Relaxed structures: WMo3Se2Te6

Shear strain was applied to WMo3Se2Te6 between [11-20] and [1-100]. The strain is the decrease of the right angle between them, in hundredths of a radian. Indices refer to the conventional cell of the ordered crystal (P-6m2). Only the atoms relaxed in the strained cells.

WMo3Se2Te6 (P-6m2), +1.12% shear strain between [11-20] and [1-100], relaxed in rev-vdW-DF2 (VASP):
{"group": "Pm", "cell": {"a": 3.459, "b": 27.643, "c": 3.476, "beta": 119.52}, "sites": [["Mo", "1a", 0, 0, 0.0007], ["Mo", "2c", 0.6664, 0.2422, 0.3327], ["Se", "2c", 0.9998, 0.1841, 0.998], ["Te", "2c", 0.6667, 0.0665, 0.3356], ["Te", "2c", 0.667, 0.4332, 0.3351], ["Te", "2c", 0.9998, 0.3091, 0.998], ["W", "1b", 0.0004, 0.5, 0.0002]]}

WMo3Se2Te6 (P-6m2), +2.25% shear strain between [11-20] and [1-100], relaxed in rev-vdW-DF2 (VASP):
{"group": "Pm", "cell": {"a": 3.442, "b": 27.643, "c": 3.476, "beta": 119.03}, "sites": [["Mo", "1a", 0.0008, 0, 0.0008], ["Mo", "2c", 0.6664, 0.2421, 0.332], ["Se", "2c", 0.9998, 0.184, 0.9959], ["Te", "2c", 0.6663, 0.4332, 0.3377], ["Te", "2c", 0.6674, 0.0665, 0.3372], ["Te", "2c", 0.9999, 0.309, 0.9961], ["W", "1b", 0.9998, 0.5, 0.0012]]}

WMo3Se2Te6 (P-6m2), +3.38% shear strain between [11-20] and [1-100], relaxed in rev-vdW-DF2 (VASP):
{"group": "Pm", "cell": {"a": 3.425, "b": 27.643, "c": 3.476, "beta": 118.54}, "sites": [["Mo", "1a", 0.9993, 0, 0.0009], ["Mo", "2c", 0.6667, 0.2422, 0.3322], ["Se", "2c", 0.0002, 0.1841, 0.9949], ["Te", "2c", 0.0003, 0.3091, 0.9947], ["Te", "2c", 0.6657, 0.0665, 0.339], ["Te", "2c", 0.6672, 0.4332, 0.3386], ["W", "1b", 0.0007, 0.5, 0.0004]]}
